Relaxed structures: TaNbCo6

One point defect at a time was put into TaNbCo6: Co vacancy (site 1 of 2); Co vacancy (site 2 of 2). The perfect cell has 24 atoms. Its lattice was held, and the atoms relaxed.

A neutral Co vacancy (site 1 of 2) in TaNbCo6 (P-6m2), 24-atom cell, relaxed in PBEsol (VASP):
23
Lattice="5.0977 0 4.0934 -2.5489 4.4148 4.0934 -2.5489 -4.4148 4.0934" pbc="T T T"
Co -1.201 0.691 2.032
Co -0.002 -1.385 2.062
Co -1.205 -0.705 4.1
Co 1.189 -0.695 4.11
Co 3.885 -0.691 4.087
Co -0.007 1.391 4.114
Ta -2.538 1.478 4.093
Ta -0.029 -2.957 4.16
Nb -2.521 -1.558 6.144
Nb 2.541 -1.476 6.14
Co 1.214 0.747 6.141
Nb -0.061 3.011 6.136
Co 0.018 -1.334 6.16
Co -1.228 0.709 6.179
Ta -0.026 -2.962 8.12
Co 2.542 -3.037 8.17
Co -3.896 -0.701 8.166
Co -1.216 -0.702 8.187
Co 1.222 -0.701 8.19
Co 0.004 1.409 8.183
Co 0 -1.418 10.194
Co -1.146 0.682 10.213
Co 1.253 0.678 10.232

A neutral Co vacancy (site 2 of 2) in TaNbCo6 (P-6m2), 24-atom cell, relaxed in PBEsol (VASP):
23
Lattice="5.0977 0 4.0934 -2.5489 4.4148 4.0934 -2.5489 -4.4148 4.0934" pbc="T T T"
Co 0.003 -1.406 2.043
Co -1.213 0.7 2.047
Co 1.219 0.7 2.051
Co -2.531 -3.082 4.114
Ta -0.004 -2.941 4.093
Co -1.145 -0.682 4.073
Co 1.256 -0.682 4.093
Co 3.868 -0.711 4.133
Co 0.001 1.421 4.053
Co -1.33 3.668 4.094
Nb -2.584 -1.448 6.064
Co -0.01 -1.377 6.125
Co -1.21 0.689 6.133
Co 1.198 0.701 6.12
Nb 0.011 2.937 6.14
Nb 2.511 -1.453 6.216
Ta 0.025 -2.869 8.19
Co -1.201 -0.694 8.171
Co 0 1.387 8.202
Ta 2.497 1.413 8.183
Co -1.202 0.704 10.24
Co 1.187 0.697 10.249
Co -0.007 -1.388 10.253
